Relaxed structures: Ta2NiGe

Films of Ta2NiGe with (010) faces were cut to different thicknesses. Each has the bulk's composition, and bare surfaces. Indices refer to the conventional cell of the ordered crystal (P21/m). The in-plane lattice was held at the bulk's, and all atoms relaxed.

Ta2NiGe (P21/m), relaxed in PBEsol:
{"group": "P2_1/m", "cell": {"a": 5.102, "b": 3.604, "c": 6.981, "beta": 109.92}, "sites": [["Ge", "2e", 0.3515, 0.25, 0.2141], ["Ni", "2e", 0.3463, 0.25, 0.709], ["Ta", "2e", 0.1864, 0.75, 0.4278], ["Ta", "2e", 0.1974, 0.75, 0.918]]}

Ta2NiGe (P21/m), relaxed in r2SCAN+rVV10:
{"group": "P2_1/m", "cell": {"a": 5.102, "b": 3.598, "c": 7.032, "beta": 110.1}, "sites": [["Ge", "2e", 0.3517, 0.25, 0.2138], ["Ni", "2e", 0.3452, 0.25, 0.7084], ["Ta", "2e", 0.1887, 0.75, 0.4281], ["Ta", "2e", 0.1987, 0.75, 0.9188]]}

The (010) surface of Ta2NiGe (P21/m), 3.6 Å film, relaxed in r2SCAN:
8
Lattice="7.0579 -0.0025 0 -1.7592 4.8018 0 0 0 14.8019" pbc="T T F"
Ge 4.631 2.901 6.233
Ni 0.239 3.249 6.358
Ta 6.207 0.763 6.611
Ta 2.862 1.071 7.197
Ta 2.437 3.728 7.605
Ta -0.908 4.036 8.191
Ni 5.06 1.55 8.444
Ge 0.668 1.899 8.569

The (010) surface of Ta2NiGe (P21/m), 3.6 Å film, relaxed in PBEsol:
8
Lattice="6.982 -0.0003 0 -1.7387 4.7969 0 0 0 14.8019" pbc="T T F"
Ge 4.601 2.863 6.217
Ni 0.241 3.262 6.402
Ta 6.202 0.738 6.579
Ta 2.793 1.075 7.195
Ta 2.45 3.721 7.607
Ta -0.959 4.059 8.223
Ni 5.003 1.535 8.4
Ge 0.642 1.933 8.585

The (010) surface of Ta2NiGe (P21/m), 3.6 Å film, relaxed in r2SCAN+rVV10:
8
Lattice="7.032 -0.0016 0 -1.7521 4.7913 0 0 0 14.8019" pbc="T T F"
Ge 4.618 2.886 6.227
Ni 0.232 3.249 6.368
Ta 6.201 0.757 6.599
Ta 2.844 1.07 7.196
Ta 2.436 3.719 7.606
Ta -0.921 4.033 8.203
Ni 5.048 1.541 8.434
Ge 0.661 1.903 8.575

The (010) surface of Ta2NiGe (P21/m), 5.4 Å film, relaxed in r2SCAN:
12
Lattice="7.0579 -0.0025 0 -1.7592 4.8018 0 0 0 16.6038" pbc="T T F"
Ge 4.8 3.052 6.04
Ni 0.643 3.165 6.484
Ta 5.956 0.759 6.834
Ta 2.86 0.93 6.775
Ge 0.864 1.602 8.302
Ni 4.295 2.164 8.302
Ta -0.805 3.771 8.302
Ta 2.457 3.936 8.302
Ta 5.956 0.759 9.77
Ta 2.86 0.93 9.828
Ni 0.643 3.165 10.12
Ge 4.8 3.052 10.564

The (010) surface of Ta2NiGe (P21/m), 5.4 Å film, relaxed in PBEsol:
12
Lattice="6.982 -0.0003 0 -1.7387 4.7969 0 0 0 16.6038" pbc="T T F"
Ge 4.675 3.059 6.083
Ni 0.664 3.16 6.491
Ta 5.923 0.794 6.832
Ta 2.812 0.902 6.764
Ge 0.876 1.637 8.302
Ni 4.258 2.077 8.302
Ta -0.818 3.794 8.302
Ta 2.493 3.933 8.302
Ta 5.923 0.794 9.772
Ta 2.812 0.902 9.84
Ni 0.664 3.16 10.113
Ge 4.675 3.059 10.521

The (010) surface of Ta2NiGe (P21/m), 5.4 Å film, relaxed in r2SCAN+rVV10:
12
Lattice="7.032 -0.0016 0 -1.7521 4.7913 0 0 0 16.6038" pbc="T T F"
Ge 4.768 3.047 6.049
Ni 0.646 3.157 6.484
Ta 5.944 0.766 6.831
Ta 2.843 0.925 6.77
Ge 0.866 1.608 8.302
Ni 4.279 2.137 8.302
Ta -0.807 3.767 8.302
Ta 2.463 3.928 8.302
Ta 5.944 0.766 9.773
Ta 2.843 0.925 9.833
Ni 0.646 3.157 10.12
Ge 4.768 3.047 10.555

The (010) surface of Ta2NiGe (P21/m), 7.2 Å film, relaxed in r2SCAN:
16
Lattice="7.0579 -0.0025 0 -1.7592 4.8018 0 0 0 18.4057" pbc="T T F"
Ge 4.295 3.047 6.187
Ni 1.045 3.103 6.469
Ta 6.277 0.889 6.702
Ta 2.579 0.862 6.768
Ni 4.445 1.65 8.146
Ta -0.861 3.905 8.22
Ge 0.832 1.781 8.428
Ta 2.609 3.878 8.353
Ge 4.467 3.018 9.978
Ta 2.69 0.922 10.052
Ta 6.16 0.894 10.185
Ni 0.854 3.149 10.259
Ta 2.72 3.937 11.638
Ta -0.978 3.91 11.704
Ni 4.254 1.697 11.936
Ge 1.004 1.752 12.219

The (010) surface of Ta2NiGe (P21/m), 7.2 Å film, relaxed in PBEsol:
16
Lattice="6.982 -0.0003 0 -1.7387 4.7969 0 0 0 18.4057" pbc="T T F"
Ge 4.268 3.038 6.203
Ni 1.024 3.073 6.462
Ta 6.179 0.897 6.715
Ta 2.563 0.826 6.754
Ni 4.382 1.668 8.17
Ta -0.843 3.887 8.226
Ta 2.579 3.892 8.341
Ge 0.841 1.76 8.416
Ge 4.402 3.037 9.989
Ta 2.664 0.905 10.065
Ta 6.086 0.91 10.179
Ni 0.861 3.128 10.235
Ta -0.936 3.9 11.691
Ta 2.68 3.97 11.652
Ni 4.22 1.724 11.944
Ge 0.975 1.759 12.203

The (010) surface of Ta2NiGe (P21/m), 7.2 Å film, relaxed in r2SCAN+rVV10:
16
Lattice="7.032 -0.0016 0 -1.7521 4.7913 0 0 0 18.4057" pbc="T T F"
Ge 4.277 3.044 6.191
Ni 1.04 3.088 6.468
Ta 6.252 0.896 6.702
Ta 2.57 0.855 6.763
Ni 4.427 1.65 8.15
Ta -0.855 3.893 8.226
Ge 0.833 1.775 8.428
Ta 2.598 3.871 8.354
Ge 4.447 3.015 9.978
Ta 2.681 0.919 10.051
Ta 6.135 0.896 10.179
Ni 0.852 3.14 10.256
Ta 2.71 3.935 11.642
Ta -0.972 3.893 11.704
Ni 4.24 1.702 11.938
Ge 1.003 1.745 12.214
